Relaxed structures: I2Br

A uniaxial stress strained I2Br along [010]. Positive strain is tensile. The atoms and the rest of the lattice relaxed, so that the only stress is the imposed one.

I2Br (C2), relaxed in LDA (VASP) (doubtful: it relaxed to a cell whose proportions differ from the given one's by over 8%):
{"group": "C2", "cell": {"a": 6.589, "b": 5.152, "c": 12.855, "beta": 101.1}, "sites": [["Br", "4c", 0.1866, 0.336, 0.3315], ["I", "2a", 0, 0.0544, 0], ["I", "2b", 0, 0.3719, 0.5], ["I", "4c", 0.0772, 0.692, 0.1725]]}

I2Br (C2), relaxed in HSE06+D3 (VASP) (doubtful: it relaxed to a cell whose proportions differ from the given one's by over 8%):
{"group": "C2", "cell": {"a": 7.653, "b": 5.807, "c": 12.539, "beta": 101.97}, "sites": [["Br", "4c", 0.1634, 0.3556, 0.3303], ["I", "2a", 0, 0.0119, 0], ["I", "2b", 0, 0.3811, 0.5], ["I", "4c", 0.074, 0.6889, 0.1744]]}

I2Br (C2), relaxed in vdW-DF-C09 (SIESTA):
{"group": "C2", "cell": {"a": 6.607, "b": 5.371, "c": 12.685, "beta": 103.36}, "sites": [["Br", "4c", 0.1994, 0.3258, 0.3313], ["I", "2a", 0, 0.0741, 0], ["I", "2b", 0, 0.3581, 0.5], ["I", "4c", 0.0876, 0.6992, 0.1748]]}

I2Br (C2), +1% uniaxial strain along [010], relaxed in r2SCAN+D3(BJ) (our DFT code):
{"group": "C2", "cell": {"a": 7.02, "b": 5.623, "c": 12.684, "beta": 102.81}, "sites": [["Br", "4c", 0.1743, 0.3434, 0.3295], ["I", "2a", 0, 0.0348, 0], ["I", "2b", 0, 0.3726, 0.5], ["I", "4c", 0.078, 0.694, 0.1743]]}

I2Br (C2), +1% uniaxial strain along [010], relaxed in rVV10 (our DFT code):
{"group": "C2", "cell": {"a": 6.885, "b": 5.43, "c": 12.959, "beta": 102.34}, "sites": [["Br", "4c", 0.1887, 0.3337, 0.3317], ["I", "2a", 0, 0.0562, 0], ["I", "2b", 0, 0.3664, 0.5], ["I", "4c", 0.0813, 0.6961, 0.1742]]}

I2Br (C2), +1% uniaxial strain along [010], relaxed in HSE06+D3 (VASP) (doubtful: it relaxed to a cell whose proportions differ from the given one's by over 8%):
{"group": "C2", "cell": {"a": 7.653, "b": 5.869, "c": 12.467, "beta": 102.33}, "sites": [["Br", "4c", 0.1653, 0.3565, 0.3307], ["I", "2a", 0, 0.0103, 0], ["I", "2b", 0, 0.3809, 0.5], ["I", "4c", 0.0755, 0.689, 0.175]]}

I2Br (C2), +1% uniaxial strain along [010], relaxed in vdW-DF-C09 (SIESTA):
{"group": "C2", "cell": {"a": 6.6, "b": 5.421, "c": 12.607, "beta": 103.71}, "sites": [["Br", "4c", 0.2016, 0.3262, 0.3314], ["I", "2a", 0, 0.0729, 0], ["I", "2b", 0, 0.3576, 0.5], ["I", "4c", 0.0895, 0.6997, 0.1755]]}

I2Br (C2), +2% uniaxial strain along [010], relaxed in r2SCAN+D3(BJ) (our DFT code):
{"group": "C2", "cell": {"a": 7.014, "b": 5.679, "c": 12.619, "beta": 103.13}, "sites": [["Br", "4c", 0.176, 0.3441, 0.3297], ["I", "2a", 0, 0.0333, 0], ["I", "2b", 0, 0.3723, 0.5], ["I", "4c", 0.0794, 0.6942, 0.1748]]}

I2Br (C2), +2% uniaxial strain along [010], relaxed in rVV10 (our DFT code):
{"group": "C2", "cell": {"a": 6.871, "b": 5.483, "c": 12.884, "beta": 102.71}, "sites": [["Br", "4c", 0.1904, 0.334, 0.3317], ["I", "2a", 0, 0.0552, 0], ["I", "2b", 0, 0.3657, 0.5], ["I", "4c", 0.083, 0.6967, 0.1747]]}

I2Br (C2), +2% uniaxial strain along [010], relaxed in HSE06+D3 (VASP) (doubtful: it relaxed to a cell whose proportions differ from the given one's by over 8%):
{"group": "C2", "cell": {"a": 7.646, "b": 5.927, "c": 12.418, "beta": 102.61}, "sites": [["Br", "4c", 0.1663, 0.3575, 0.3309], ["I", "2a", 0, 0.0083, 0], ["I", "2b", 0, 0.3811, 0.5], ["I", "4c", 0.0763, 0.6889, 0.1753]]}

I2Br (C2), +2% uniaxial strain along [010], relaxed in vdW-DF-C09 (SIESTA):
{"group": "C2", "cell": {"a": 6.594, "b": 5.475, "c": 12.529, "beta": 104.09}, "sites": [["Br", "4c", 0.2038, 0.3267, 0.3317], ["I", "2a", 0, 0.0714, 0], ["I", "2b", 0, 0.3573, 0.5], ["I", "4c", 0.0914, 0.7001, 0.1761]]}

I2Br (C2), +3% uniaxial strain along [010], relaxed in r2SCAN+D3(BJ) (our DFT code):
{"group": "C2", "cell": {"a": 7.007, "b": 5.734, "c": 12.561, "beta": 103.43}, "sites": [["Br", "4c", 0.1778, 0.345, 0.3299], ["I", "2a", 0, 0.0313, 0], ["I", "2b", 0, 0.3724, 0.5], ["I", "4c", 0.0808, 0.6942, 0.1752]]}

I2Br (C2), +3% uniaxial strain along [010], relaxed in rVV10 (our DFT code):
{"group": "C2", "cell": {"a": 6.857, "b": 5.537, "c": 12.813, "beta": 103.08}, "sites": [["Br", "4c", 0.1922, 0.3344, 0.3318], ["I", "2a", 0, 0.054, 0], ["I", "2b", 0, 0.3652, 0.5], ["I", "4c", 0.0847, 0.6971, 0.1753]]}

I2Br (C2), +3% uniaxial strain along [010], relaxed in LDA (VASP):
{"group": "C2", "cell": {"a": 6.544, "b": 5.339, "c": 12.581, "beta": 102.52}, "sites": [["Br", "4c", 0.1925, 0.3357, 0.3313], ["I", "2a", 0, 0.0526, 0], ["I", "2b", 0, 0.3684, 0.5], ["I", "4c", 0.0837, 0.6949, 0.1743]]}

I2Br (C2), +3% uniaxial strain along [010], relaxed in HSE06+D3 (VASP) (doubtful: it relaxed to a cell whose proportions differ from the given one's by over 8%):
{"group": "C2", "cell": {"a": 7.628, "b": 5.985, "c": 12.384, "beta": 102.83}, "sites": [["Br", "4c", 0.1676, 0.3588, 0.3311], ["I", "2a", 0, 0.0056, 0], ["I", "2b", 0, 0.3819, 0.5], ["I", "4c", 0.0772, 0.6885, 0.1756]]}

I2Br (C2), +3% uniaxial strain along [010], relaxed in vdW-DF-C09 (SIESTA):
{"group": "C2", "cell": {"a": 6.582, "b": 5.529, "c": 12.465, "beta": 104.44}, "sites": [["Br", "4c", 0.2064, 0.3276, 0.3321], ["I", "2a", 0, 0.0691, 0], ["I", "2b", 0, 0.3575, 0.5], ["I", "4c", 0.0933, 0.7002, 0.1768]]}

I2Br (C2), +3% uniaxial strain along [010], other dimensions held, relaxed in r2SCAN+D3(BJ) (our DFT code):
{"group": "C2", "cell": {"a": 7.024, "b": 5.734, "c": 12.756, "beta": 102.47}, "sites": [["Br", "4c", 0.1745, 0.3495, 0.3299], ["I", "2a", 0, 0.0223, 0], ["I", "2b", 0, 0.3787, 0.5], ["I", "4c", 0.0779, 0.691, 0.1744]]}

I2Br (C2), +3% uniaxial strain along [010], other dimensions held, relaxed in rVV10 (our DFT code):
{"group": "C2", "cell": {"a": 6.9, "b": 5.537, "c": 13.036, "beta": 101.95}, "sites": [["Br", "4c", 0.1885, 0.3399, 0.3319], ["I", "2a", 0, 0.043, 0], ["I", "2b", 0, 0.3727, 0.5], ["I", "4c", 0.0814, 0.6933, 0.1744]]}

I2Br (C2), +3% uniaxial strain along [010], other dimensions held, relaxed in HSE06+D3 (VASP) (doubtful: it relaxed to a cell whose proportions differ from the given one's by over 8%):
{"group": "C2", "cell": {"a": 7.661, "b": 5.985, "c": 12.528, "beta": 102.13}, "sites": [["Br", "4c", 0.1661, 0.3626, 0.3316], ["I", "2a", 0, 0.9985, 0], ["I", "2b", 0, 0.3868, 0.5], ["I", "4c", 0.0758, 0.6858, 0.1751]]}

I2Br (C2), +3% uniaxial strain along [010], other dimensions held, relaxed in vdW-DF-C09 (SIESTA):
{"group": "C2", "cell": {"a": 6.608, "b": 5.529, "c": 12.688, "beta": 103.34}, "sites": [["Br", "4c", 0.2018, 0.3326, 0.3319], ["I", "2a", 0, 0.0587, 0], ["I", "2b", 0, 0.3644, 0.5], ["I", "4c", 0.0899, 0.6969, 0.1759]]}
